Computed properties of TiAl3C3 (P63/mmc)

TiAl3C3 was derived from GaAl3C3 (P63/mmc; itself made from ScAl3C3 by substitution) by replacing Ga by Ti.

VASP relaxed the cell in PBE, with PBE PAW potentials (C, Al, Ti_sv), a 520 eV cutoff, Gaussian smearing of 0.1 eV. A copy was also relaxed with the machine-learned potential PET-OMat-S.

Computing times, on virtual CPUs of a shared server
Method | k-points | One run
PBE (VASP) | 12×12×2 | 3.6 min on 1 CPU
PET-OMat-S | n/a | under 1 s on 1 CPU
One run is the wall time to compute the 14-atom cell from scratch, at fixed geometry with those k-points, plus any analysis of its bands, orbitals and charges, which differs between methods.

The density of states is a broadened average over interpolated bands, and can be 20% or more from the value at the Fermi level itself. The formation energy's elemental references include diamond-cubic C.

The crystal is hexagonal (P63/mmc). Its primitive cell in extended XYZ format, in Å:
14
Lattice="3.3101 0 0 -1.655 2.8666 0 0 0 16.3399" pbc="T T T"
C 0 1.911 4.085
C 1.655 0.956 12.255
C 1.655 0.956 6.809
C 0 1.911 14.979
C 1.655 0.956 1.361
C 0 1.911 9.531
Al 0 1.911 6.114
Al 1.655 0.956 10.226
Al 1.655 0.956 14.284
Al 0 1.911 12.255
Al 0 1.911 2.056
Al 1.655 0.956 4.085
Ti 0 0 0
Ti 0 0 8.17

Method | Formation energy (eV/atom) | Volume per atom (Å³) | Bulk modulus (GPa) | Density of states within 0.4 eV of E_F (states/eV per atom)
PBE | −0.310 | 11.07 | n/a | 0.22
PET-OMat-S | −0.292 | 11.08 | 166 | n/a

It has no band gap in PBE, and the states at the Fermi level are mainly Ti d.

At 0 K, PET-OMat-S finds it unstable, with imaginary vibration in a supercell of 56 atoms (down to 95i cm⁻¹).